Relaxed structures: CdHgZnS3

In CdHgZnS3, every S atom was replaced by Se or Te. Each began in the structure of CdHgZnS3, and the atoms and the lattice relaxed within its symmetry.

CdHgZnTe3 (Imm2), relaxed in LDA (VASP):
{"group": "Imm2", "cell": {"a": 4.447, "b": 4.455, "c": 18.888}, "sites": [["Cd", "2b", 0, 0.5, 0.9958], ["Hg", "2b", 0, 0.5, 0.6711], ["Te", "2a", 0, 0, 0.0826], ["Te", "2a", 0, 0, 0.4078], ["Te", "2a", 0, 0, 0.7592], ["Zn", "2b", 0, 0.5, 0.3335]]}

CdHgZnSe3 (Imm2), held on the lattice of CdHgZnS3, relaxed in LDA (VASP):
{"group": "Imm2", "cell": {"a": 3.958, "b": 3.965, "c": 17.098}, "sites": [["Cd", "2a", 0, 0, 0.9941], ["Hg", "2a", 0, 0, 0.6722], ["Se", "2b", 0, 0.5, 0.0815], ["Se", "2b", 0, 0.5, 0.4055], ["Se", "2b", 0, 0.5, 0.7626], ["Zn", "2a", 0, 0, 0.3341]]}
